Relaxed structures: SnSi5Ge6

One point defect at a time was put into SnSi5Ge6: Ge vacancy (site 4 of 6); Sn-on-Ge antisite (site 6 of 6). The perfect cell has 36 atoms. Its lattice was held, and the atoms relaxed.

A neutral Ge vacancy (site 4 of 6) in SnSi5Ge6 (P3m1), 36-atom cell, relaxed in PBE (GPAW):
{"group": "P31m", "cell": {"a": 6.994, "c": 19.78}, "sites": [["Ge", "1a", 0, 0, 0.0367], ["Ge", "2b", "1/3", "2/3", 0.0369], ["Ge", "2b", "1/3", "2/3", 0.555], ["Ge", "3c", 0, 0.3284, 0.396], ["Ge", "3c", 0, 0.3342, 0.8716], ["Ge", "3c", 0, 0.6659, 0.2018], ["Ge", "3c", 0, 0.6949, 0.7054], ["Si", "1a", 0, 0, 0.1615], ["Si", "1a", 0, 0, 0.5656], ["Si", "2b", "1/3", "2/3", 0.1612], ["Si", "2b", "1/3", "2/3", 0.6773], ["Si", "3c", 0, 0.3229, 0.5194], ["Si", "3c", 0, 0.3344, 0.9961], ["Si", "3c", 0, 0.6711, 0.8302], ["Sn", "3c", 0, 0.6641, 0.3385]]}

A neutral Sn-on-Ge antisite (site 6 of 6) in SnSi5Ge6 (P3m1), 36-atom cell, relaxed in PBE (GPAW):
{"group": "P31m", "cell": {"a": 6.994, "c": 19.78}, "sites": [["Ge", "1a", 0, 0, 0.3866], ["Ge", "2b", "1/3", "2/3", 0.3869], ["Ge", "2b", "1/3", "2/3", 0.8728], ["Ge", "3c", 0, 0.3324, 0.1984], ["Ge", "3c", 0, 0.3361, 0.7085], ["Ge", "3c", 0, 0.6644, 0.0371], ["Ge", "3c", 0, 0.6677, 0.5472], ["Si", "1a", 0, 0, 0.0024], ["Si", "1a", 0, 0, 0.5077], ["Si", "2b", "1/3", "2/3", 0.5084], ["Si", "2b", "1/3", "2/3", 0.9961], ["Si", "3c", 0, 0.35, 0.8309], ["Si", "3c", 0, 0.6649, 0.1596], ["Si", "3c", 0, 0.668, 0.6696], ["Sn", "1a", 0, 0, 0.8726], ["Sn", "3c", 0, 0.3332, 0.3327]]}
